Relaxed structures: HoCr6Ge6

The amount of Si in HoCr6Ge6 was varied, by putting it in place of one Ge atom (site 2 of 3) in cells of 39 and 13 atoms. In each cell the atoms and the lattice relaxed.

HoCr6Ge6 (P6/mmm), spin-polarized, relaxed in PBEsol:
{"group": "P6/mmm", "cell": {"a": 5.031, "c": 8.221}, "sites": [["Cr", "6i", 0, 0.5, 0.2503], ["Ge", "2c", "1/3", "2/3", 0], ["Ge", "2d", "1/3", "2/3", 0.5], ["Ge", "2e", 0, 0, 0.3452], ["Ho", "1a", 0, 0, 0]]}

Si substituting for Ge (site 2 of 3) in HoCr6Ge6 (P6/mmm), 5.56% Si, spin-polarized, relaxed in PBEsol:
{"group": "P-62m", "cell": {"a": 8.705, "c": 8.206}, "sites": [["Cr", "6i", 0, 0.8358, 0.2519], ["Cr", "12l", 0.1662, 0.6664, 0.2504], ["Ge", "1a", 0, 0, 0], ["Ge", "2c", "1/3", "2/3", 0], ["Ge", "2d", "1/3", "2/3", 0.5], ["Ge", "3f", 0, 0.6678, 0], ["Ge", "3g", 0, 0.6699, 0.5], ["Ge", "6i", 0, 0.3329, 0.3456], ["Ho", "3f", 0, 0.334, 0], ["Si", "1b", 0, 0, 0.5]]}

Si substituting for Ge (site 2 of 3) in HoCr6Ge6 (P6/mmm), 16.7% Si, spin-polarized, relaxed in PBEsol:
{"group": "P-6m2", "cell": {"a": 5.018, "c": 8.174}, "sites": [["Cr", "6n", 0.1647, 0.3295, 0.2521], ["Ge", "1a", 0, 0, 0], ["Ge", "1c", "1/3", "2/3", 0], ["Ge", "1d", "1/3", "2/3", 0.5], ["Ge", "2i", "2/3", "1/3", 0.3461], ["Ho", "1e", "2/3", "1/3", 0], ["Si", "1b", 0, 0, 0.5]]}
